Monoclinic Mg3Cd5S8 from first principles

Mg3Cd5S8 was modelled from Mg3Zn5S8 (Pm; itself made from ZnS by substitution) by replacing Zn by Cd.

How was it computed?
The geometry is from LDA (VASP, 450 eV cutoff) under symmetry constraints. Single-point runs followed with the hybrid HSE06 (VASP). Values from the machine-learned potential PET-OMAD-S+D3(BJ) follow a separate relaxation.

Computing times, on virtual CPUs of a shared server
Method | k-points | One run
LDA (VASP) | 4×7×2 | 3.6 min on 2 CPUs
r2SCAN (VASP) | 4×7×2 | 9 min on 4 CPUs
HSE06 (VASP) | 2×4×1 | 5.3 min on 4 CPUs
PET-OMAD-S+D3(BJ) | n/a | under 1 s on 1 CPU
One run is the wall time to compute the 16-atom cell from scratch, at fixed geometry with those k-points, plus any analysis of its bands, orbitals and charges, which differs between methods.

The formation energy's elemental references include the S8 molecule.

Where are the atoms?
The crystal is monoclinic (Pm). Its primitive cell in POSCAR format:
Mg3Cd5S8
1.0
-0.0002 0 -7.0019
0 4.0501 0
13.1096 0 0.0017
Mg S Cd
3 8 5
Direct
0.9987 0 0.4983
0 0 0.9975
0.4996 0.5 0.9974
0.1657 0.5 0.9432
0.3264 0 0.4384
0.9998 0 0.6837
0.9996 0 0.1822
0.6666 0 0.9445
0.841 0.5 0.4401
0.5001 0.5 0.6897
0.5007 0.5 0.1826
0.164 0.5 0.7523
0.3334 0 0.2479
0.6687 0 0.7539
0.8342 0.5 0.2492
0.5014 0.5 0.499

What does the calculation predict?
Band gap (eV): LDA gives 1.64, HSE06 gives 2.96
Formation energy (eV/atom): LDA gives −0.991, PET-OMAD-S+D3(BJ) gives −0.977
Volume per atom (Å³): LDA gives 23.24, PET-OMAD-S+D3(BJ) gives 23.20
Bulk modulus (GPa): PET-OMAD-S+D3(BJ) gives 63
Harmonic-mean electron mass (m_e): LDA gives 0.169

In LDA the gap is direct; the valence edge is mainly S p; the conduction edge is mainly S s and Cd s.

What is known of its stability?
At 0 K, PET-OMAD-S+D3(BJ) finds no imaginary vibration in a supercell of 32 atoms.